Relaxed structures: KMgBi

In KMgBi, every K atom was replaced by In, Hg or Tl. Each began in the structure of KMgBi, and the atoms and the lattice relaxed within its symmetry.

KMgBi (P4/nmm), relaxed in r2SCAN (VASP):
{"group": "P4/nmm", "origin": 2, "cell": {"a": 4.894, "c": 8.409}, "sites": [["Bi", "2c", 0.25, 0.25, 0.7956], ["K", "2c", 0.25, 0.25, 0.3492], ["Mg", "2a", 0.25, 0.75, 0]]}

KMgBi (P4/nmm), relaxed in MS2 (VASP):
{"group": "P4/nmm", "origin": 2, "cell": {"a": 4.892, "c": 8.449}, "sites": [["Bi", "2c", 0.25, 0.25, 0.7944], ["K", "2c", 0.25, 0.25, 0.3475], ["Mg", "2a", 0.25, 0.75, 0]]}

InMgBi (P4/nmm), relaxed in PBEsol (VASP):
{"group": "P4/nmm", "origin": 2, "cell": {"a": 4.867, "c": 7.065}, "sites": [["Bi", "2c", 0.25, 0.25, 0.7414], ["In", "2c", 0.25, 0.25, 0.302], ["Mg", "2a", 0.25, 0.75, 0]]}

InMgBi (P4/nmm), relaxed in MS2 (VASP):
{"group": "P4/nmm", "origin": 2, "cell": {"a": 4.858, "c": 7.036}, "sites": [["Bi", "2c", 0.25, 0.25, 0.7366], ["In", "2c", 0.25, 0.25, 0.2994], ["Mg", "2a", 0.25, 0.75, 0]]}

HgMgBi (P4/nmm), unstable to distortion according to a learned potential, relaxed in PBEsol (VASP):
{"group": "P4/nmm", "origin": 2, "cell": {"a": 4.592, "c": 7.133}, "sites": [["Bi", "2c", 0.25, 0.25, 0.6961], ["Hg", "2c", 0.25, 0.25, 0.2612], ["Mg", "2a", 0.25, 0.75, 0]]}

HgMgBi (P4/nmm), unstable to distortion according to a learned potential, relaxed in MS2 (VASP):
{"group": "P4/nmm", "origin": 2, "cell": {"a": 4.568, "c": 7.133}, "sites": [["Bi", "2c", 0.25, 0.25, 0.6894], ["Hg", "2c", 0.25, 0.25, 0.2596], ["Mg", "2a", 0.25, 0.75, 0]]}

TlMgBi (P4/nmm), relaxed in PBEsol (VASP):
{"group": "P4/nmm", "origin": 2, "cell": {"a": 4.916, "c": 7.333}, "sites": [["Bi", "2c", 0.25, 0.25, 0.7639], ["Mg", "2a", 0.25, 0.75, 0], ["Tl", "2c", 0.25, 0.25, 0.3216]]}

TlMgBi (P4/nmm), relaxed in MS2 (VASP):
{"group": "P4/nmm", "origin": 2, "cell": {"a": 4.92, "c": 7.267}, "sites": [["Bi", "2c", 0.25, 0.25, 0.7589], ["Mg", "2a", 0.25, 0.75, 0], ["Tl", "2c", 0.25, 0.25, 0.3163]]}

TlMgBi (P4/nmm), held on the lattice of KMgBi, relaxed in r2SCAN (VASP):
{"group": "P4/nmm", "origin": 2, "cell": {"a": 4.899, "c": 8.394}, "sites": [["Bi", "2c", 0.25, 0.25, 0.7881], ["Mg", "2a", 0.25, 0.75, 0], ["Tl", "2c", 0.25, 0.25, 0.3508]]}

TlMgBi (P4/nmm), held on the lattice of KMgBi, relaxed in PBEsol (VASP):
{"group": "P4/nmm", "origin": 2, "cell": {"a": 4.87, "c": 8.349}, "sites": [["Bi", "2c", 0.25, 0.25, 0.7801], ["Mg", "2a", 0.25, 0.75, 0], ["Tl", "2c", 0.25, 0.25, 0.34]]}

TlMgBi (P4/nmm), held on the lattice of KMgBi, relaxed in MS2 (VASP):
{"group": "P4/nmm", "origin": 2, "cell": {"a": 4.899, "c": 8.427}, "sites": [["Bi", "2c", 0.25, 0.25, 0.7801], ["Mg", "2a", 0.25, 0.75, 0], ["Tl", "2c", 0.25, 0.25, 0.3342]]}
